Crystal record: SnGe2Si2C (P1)

SnGe2Si2C was modelled from Ge3Si2C (Imm2; itself made from Si by substitution) by replacing 33.3% of the Ge by Sn in an ordered pattern.

The DFT code relaxed the cell in r2SCAN, with the DFT code's soft PAW datasets, plane waves to 500 eV, Gaussian smearing of 0.1 eV. A copy was also relaxed with the machine-learned potential PET-OMAD-S.

Computing times, on virtual CPUs of a shared Intel Xeon server
Method | k-points | One run
r2SCAN | 6×6×5 | 2 min on 8 CPUs
HSE06 | 6×6×5 | 3.6 min on 16 CPUs
PET-OMAD-S | n/a | 1.4 s on 1 CPU
One run is the wall time to compute the 12-atom cell from scratch, at fixed geometry with those k-points, plus any analysis of its bands, orbitals and charges, which differs between methods.

The formation energy's elemental references include diamond-cubic C. The density of states is a broadened average over interpolated bands, and can be 20% or more from the value at the Fermi level itself.

Property | Method and value
Formation energy (eV/atom) | r2SCAN gives 0.226, PET-OMAD-S gives 0.219
Volume per atom (Å³) | r2SCAN gives 19.15, PET-OMAD-S gives 18.95
Bulk modulus (GPa) | PET-OMAD-S gives 88
Density of states within 0.4 eV of E_F (states/eV per atom) | r2SCAN gives 0.05

It has no band gap in r2SCAN.

At 0 K, r2SCAN finds no imaginary vibration at the zone centre. In r2SCAN it is unstable against its elements.

The crystal is triclinic (P1). Its primitive cell in fractional coordinates:
a, b, c = 6.523, 6.529, 6.571 Å; α, β, γ = 80.31°, 99.44°, 60.45°
C 0.8801 0.1245 0.157
C 0.3391 0.6521 0.6216
Si 0.9315 0.3629 0.2396
Si 0.3982 0.8802 0.7178
Si 0.6264 0.1053 0.2427
Si 0.1181 0.5932 0.7336
Sn 0.5448 0.7905 0.1227
Sn 0.7228 0.2751 0.7782
Ge 0.0604 0.2912 0.6165
Ge 0.7062 0.9403 0.6175
Ge 0.2145 0.4574 0.1201
Ge 0.2078 0.7773 0.2827